Relaxed structures: In2GaAl2P5

One point defect at a time was put into In2GaAl2P5: P vacancy (site 1 of 5); In vacancy (site 2 of 2). The perfect cell has 30 atoms. Its lattice was held, and the atoms relaxed.

A neutral P vacancy (site 1 of 5) in In2GaAl2P5 (Cm), 30-atom cell, spin-polarized, relaxed in r2SCAN (VASP):
29
Lattice="-5.9786 -3.4518 0 5.9786 -3.4518 0 1.9929 1.1506 16.31" pbc="T T T"
P -1.869 -1.079 0.576
P -3.88 -4.547 0.711
P 0.101 -4.538 0.711
In -1.948 -1.125 3.2
In 0.034 -4.591 3.286
In 2.019 -1.127 3.286
P -3.937 -2.273 4.232
P 0.017 -2.283 4.227
P 4.01 -2.296 4.227
Ga -3.982 -2.299 6.613
Ga -0.009 -2.303 6.604
Ga 3.98 -2.308 6.604
P -1.995 -3.456 7.367
P 1.988 -3.452 7.367
P -0.02 -0.011 7.354
Al -0.068 -0.039 9.744
Al 1.972 -3.492 9.764
Al -2.038 -3.45 9.764
P -0.035 -4.639 10.436
P 1.944 -1.162 10.436
P -2.063 -1.191 10.605
In 0.164 -4.961 12.998
In 1.765 -0.829 12.998
In -2.317 -1.338 13.307
P -0.012 -2.468 13.889
P 3.835 -2.228 13.889
Al 0.102 -2.276 16.223
Al 4.058 -2.225 16.223
Al -3.81 -2.2 16.283

A neutral P vacancy (site 1 of 5) in In2GaAl2P5 (Cm), 30-atom cell, spin-polarized, relaxed in PBEsol (VASP) (doubtful: this method may have relaxed the cell to another structure than the given one):
29
Lattice="-5.9662 -3.4446 0 5.9662 -3.4446 0 1.9887 1.1482 16.2581" pbc="T T T"
Al -5.965 -3.444 0.007
P 0.005 -4.594 0.652
P -1.987 -1.147 0.651
P 1.991 -1.143 0.652
In 0.001 -4.608 3.238
In -1.985 -1.146 3.239
In 1.976 -1.14 3.238
P -3.975 -2.295 4.223
P -0.002 -2.306 4.205
P 3.968 -2.293 4.205
Ga -3.973 -2.294 6.605
Ga 0.002 -2.299 6.583
Ga 3.977 -2.293 6.583
P -1.977 -3.45 7.344
P 1.99 -3.432 7.344
P -0.006 -0.004 7.334
Al -1.986 -3.445 9.747
Al 1.99 -3.442 9.747
Al -0.002 -0.001 9.738
P 0.02 -4.607 10.48
P -2.007 -1.159 10.48
P 1.987 -1.124 10.48
In 0.317 -4.792 13.079
In -2.301 -1.329 13.083
In 1.975 -0.774 13.079
P 0.004 -2.309 13.801
P 3.969 -2.286 13.801
Al 0.004 -2.297 16.137
Al 3.98 -2.293 16.137

A neutral In vacancy (site 2 of 2) in In2GaAl2P5 (Cm), 30-atom cell, spin-polarized, relaxed in r2SCAN (VASP):
29
Lattice="-5.9786 -3.4518 0 5.9786 -3.4518 0 1.9929 1.1506 16.31" pbc="T T T"
Al -1.994 -3.49 0.062
Al -5.942 -3.431 0.063
Al 1.959 -3.433 0.062
P -1.992 -1.15 0.61
P -0.001 -4.601 0.81
P 1.994 -1.152 0.81
In -0.003 -4.599 3.414
In 1.995 -1.155 3.414
P 3.988 -2.627 4.18
P -3.715 -2.145 4.181
P -0.281 -2.136 4.18
Ga -3.954 -2.283 6.525
Ga -0.031 -2.283 6.523
Ga 3.987 -2.337 6.523
P -1.992 -3.471 7.316
P 1.977 -3.441 7.316
P 0.017 0.01 7.318
Al -1.992 -3.462 9.688
Al 1.984 -3.446 9.688
Al 0.01 0.006 9.689
P 0 -4.602 10.446
P -1.993 -1.151 10.418
P 1.994 -1.151 10.446
In 0 -4.604 13.006
In -1.991 -1.15 12.986
In 1.991 -1.149 13.006
P -3.983 -2.299 13.994
P -0.004 -2.298 13.994
P 3.987 -2.306 13.994

A neutral In vacancy (site 2 of 2) in In2GaAl2P5 (Cm), 30-atom cell, spin-polarized, relaxed in PBEsol (VASP) (doubtful):
29
Lattice="-5.9662 -3.4446 0 5.9662 -3.4446 0 1.9887 1.1482 16.2581" pbc="T T T"
Al 2.024 -3.46 0.111
Al -1.985 -3.406 0.111
Al -0.021 -0.012 0.11
P 0.004 -4.588 0.79
P 1.995 -1.147 0.79
P -1.98 -1.143 0.866
In -0.003 -4.59 3.377
In 1.99 -1.152 3.377
P 3.98 -2.688 4.116
P -3.655 -2.11 4.124
P -0.338 -2.098 4.116
Ga -3.95 -2.28 6.471
Ga -0.036 -2.279 6.466
Ga 3.974 -2.336 6.466
P -1.991 -3.468 7.256
P 1.968 -3.435 7.256
P 0.015 0.008 7.26
Al -1.99 -3.457 9.646
Al 1.977 -3.439 9.646
Al 0.007 0.004 9.651
P -0.002 -4.592 10.41
P -1.993 -1.151 10.38
P 1.988 -1.15 10.41
In 0.002 -4.592 12.981
In -1.986 -1.147 12.957
In 1.99 -1.146 12.981
P -3.976 -2.296 13.964
P -0.004 -2.287 13.963
P 3.984 -2.305 13.963
